Crystal record: Zn2ScPd2 (C2/m)

This crystal was derived from Mg2ScPd2 (C2/m) by replacing Mg by Zn.

The DFT code relaxed the cell in PBEsol, with the DFT code's soft PAW datasets, plane waves to 420 eV, Gaussian smearing of 0.1 eV. A copy was also relaxed with the hybrid HSE06.

Computing times, on virtual CPUs of a shared AMD EPYC server
Method | k-points | One run
PBEsol | 9×9×7 | 41 s on 1 CPU
r2SCAN | 9×9×7 | 1.8 min on 1 CPU
HSE06 | 7×7×6 | 85 s on 2 CPUs
One run is the wall time to compute the 5-atom cell from scratch, at fixed geometry with those k-points, plus any analysis of its bands, orbitals and charges, which differs between methods.

The plasma energy is the unscreened one, from the bands' slopes on the Fermi surface, which was sampled on a fine grid of its own, and not on the k-mesh. It is not the plasmon's energy, which is shifted by transitions between bands. Among metals that have been measured, Drude fits to optical data mostly come within 10% of such values for simple and noble metals. They are up to about 40% lower for transition metals and their compounds, and lower still for strongly correlated ones. The mean over directions is a root mean square. The product ρλ of resistivity and mean free path follows from the Fermi surface alone, which was sampled on a fine grid of its own, and not on the k-mesh. It assumes one mean free path λ for all electrons, and gives neither ρ nor λ by itself. The smaller it is, the less resistivity a thin film's or wire's surfaces add. As a guide to real films it is rough: among metals that have been measured, fits to resistivity against thickness match it for some, and are larger for most, at times tenfold. The mean over directions is a harmonic one. HSE06 tends to make a metal's bands too wide and its moments too large, so a GGA is often nearer to measurement.

The crystal is monoclinic (C2/m). Its primitive cell in extended XYZ format, in Å:
5
Lattice="3.7712 -2.2398 0.4636 3.7712 2.2398 0.4636 -2.3863 0 4.2788" pbc="T T T"
Zn 0.312 0 2.935
Zn 4.844 0 2.271
Sc 0 0 0
Pd 2.401 0 1.229
Pd 2.755 0 3.977

At 0 K, PBEsol finds almost no stiffness against one strain.

Formation energy (eV/atom): PBEsol gives −0.635, HSE06 gives −0.765
Volume per atom (Å³): PBEsol gives 15.45, HSE06 gives 16.08
Drude plasma energy (mean over directions), in eV: PBEsol gives 4.47
Resistivity times mean free path, ρλ (mean over directions), in 10⁻¹⁶ Ω m²: PBEsol gives 14.5

It has no band gap in PBEsol. It has none in HSE06 either.